Relaxed structures: SiC3O8

In SiC3O8, every Si atom was replaced by Ti, Ge or Sn. Each began in the structure of SiC3O8, and the atoms and the lattice relaxed within its symmetry.

GeC3O8 (C2), held on the lattice of SiC3O8, relaxed in PBEsol:
{"group": "C2", "cell": {"a": 5.928, "b": 5.903, "c": 5.921, "beta": 90.32}, "sites": [["C", "2b", 0, 0.6818, 0.5], ["C", "4c", 0.1773, 0.0059, 0.2802], ["Ge", "2a", 0, 0.3051, 0], ["O", "4c", 0.033, 0.1844, 0.2682], ["O", "4c", 0.0416, 0.8006, 0.3059], ["O", "4c", 0.181, 0.5241, 0.5377], ["O", "4c", 0.2257, 0.4915, 0.9312]]}
